Y2MnCu4As3 (P-4m2)

Y2MnCu4As3 was built from Y2MnNi4P3 (P-4m2) by replacing P by As, then replacing Ni by Cu.

Our DFT code relaxed the cell in PBEsol, with our DFT code's soft PAW datasets, plane waves to 420 eV, Gaussian smearing of 0.1 eV. That geometry also served for the hybrid HSE06 (our DFT code) and r2SCAN (VASP). A copy was also relaxed with the machine-learned potential SevenNet-l3i5.

Computing times, on virtual CPUs of a shared AMD EPYC server
Method | k-points | One run
PBEsol (our DFT code) | 8×8×3 | 95 s on 1 CPU
r2SCAN (VASP) | 8×8×3 | not given
HSE06 (our DFT code) | 8×8×3 | 81 s on 12 CPUs
SevenNet-l3i5 | n/a | under 1 s on 1 CPU
PBEsol+DMFT (w2dynamics) | 10×10×4 | not given
One run is the wall time to compute the 10-atom cell from scratch, at fixed geometry with those k-points, plus any analysis of its bands, orbitals and charges, which differs between methods. DMFT's k-points and times are for primitive cells, which can have fewer atoms, and one run covers its bands and all the iterations of its loop.

The formation energy's elemental references include antiferromagnetic fcc Mn. HSE06 tends to make a metal's bands too wide and its moments too large, so a GGA is often nearer to measurement. The density of states is a broadened average over interpolated bands, and can be 20% or more from the value at the Fermi level itself. Bulk Y2MnCu4As3 was computed with parallel spins. At its relaxed geometry under PBEsol, the lower of two antiparallel starts ends within 15 meV per magnetic atom, so the true order is left open.

The crystal is tetragonal (P-4m2). Its primitive cell in fractional coordinates:
a, b, c = 3.918, 3.918, 10.555 Å; α, β, γ = 90°, 90°, 90°
As 0.5 0.5 0
As 0 0.5 0.639
As 0.5 0 0.361
Mn 0 0 0
Cu 0.5 0.5 0.5
Cu 0 0 0.5
Cu 0 0.5 0.8591
Cu 0.5 0 0.1409
Y 0 0.5 0.255
Y 0.5 0 0.745

Formation energy (eV/atom): PBEsol gives −0.496, SevenNet-l3i5 gives −0.501
Spin moment per atom (μB): PBEsol gives 0.37, HSE06 gives 0.46, r2SCAN gives 0.42
Volume per atom (Å³): PBEsol gives 16.20, SevenNet-l3i5 gives 17.11
Bulk modulus (GPa): SevenNet-l3i5 gives 96
Density of states at E_F (states/eV per atom): PBEsol gives 0.49, HSE06 gives 0.22, r2SCAN gives 0.37

It has no band gap in PBEsol. It has none in HSE06 either. Dynamical mean-field theory (PBEsol+DMFT in w2dynamics; U = 6 eV and J = 0.76 eV on Mn d; a static U of 2 eV on As p) describes the paramagnet at 600 K. Such results depend on U and J, and some true Mott insulators stay metals. The paramagnet is a bad metal, in which d electrons of Mn scatter too strongly to form quasiparticles, so it has no mass enhancement. It has unscreened d moments of up to 3.5 μB.

At 0 K, SevenNet-l3i5 finds no imaginary vibration in a supercell of 40 atoms.